Mg3Cu2O5 (Immm)

Mg3Cu2O5 was derived from Mg3Zn2O5 (Immm; itself made from MgO by substitution) by replacing Zn by Cu.

The geometry is from PBE (our DFT code, 420 eV cutoff) under symmetry constraints. Single-point runs followed with PBEsol+D3(BJ)+U (VASP; U = 5.2 eV on Cu d, U = 5 eV on Zn d). Values from the machine-learned potential MACE-MPA-0 follow a separate relaxation.

Computing times, on virtual CPUs of a shared Intel Xeon (Granite Rapids) server
Method | k-points | One run
PBE (our DFT code) | 10×10×10 | 1.8 min on 4 CPUs
PBEsol+D3(BJ)+U (VASP) | 10×10×10 | not given
r2SCAN (our DFT code) | 10×10×10 | 1.9 min on 6 CPUs
HSE06 (our DFT code) | 6×6×6 | 3.6 min on 8 CPUs
MACE-MPA-0 | n/a | under 1 s on 1 CPU
One run is the wall time to compute the 10-atom cell from scratch, at fixed geometry with those k-points, plus any analysis of its bands, orbitals and charges, which differs between methods.

A machine-learned potential finds that this structure, once disturbed, distorts and gains at least 52 meV per atom. The density of states is a broadened average over interpolated bands, and can be 20% or more from the value at the Fermi level itself. Bulk Mg3Cu2O5 was computed with parallel spins. At its relaxed geometry under PBE, the lower of two antiparallel starts ends about 25 meV per magnetic atom higher, and no other order was tried.

The crystal is orthorhombic (Immm). Its primitive cell in extended XYZ format, in Å:
10
Lattice="-3.0282 0 0 0 -4.2606 0 1.5141 2.1303 7.5021" pbc="T T T"
O 0 -2.13 0
O -1.514 0 1.467
O 0 -2.13 2.985
O -1.514 0 4.517
O 0 -2.13 6.035
Mg 0 0 5.988
Mg 0 0 0
Mg -1.514 -2.13 1.514
Cu -1.514 -2.13 4.5
Cu 0 0 3.002

Formation energy (eV/atom): PBE gives −1.719, MACE-MPA-0 gives −1.874
Spin moment per atom (μB): PBE gives 0.20, PBEsol+D3(BJ)+U gives 0.20
Volume per atom (Å³): PBE gives 9.68, MACE-MPA-0 gives 9.67
Density of states at E_F (states/eV per atom): PBE gives 0.53, PBEsol+D3(BJ)+U gives 0.47

It has no band gap in PBE, and the states at the Fermi level are mainly Cu d and O p.

At 0 K, PBE finds it unstable against strain.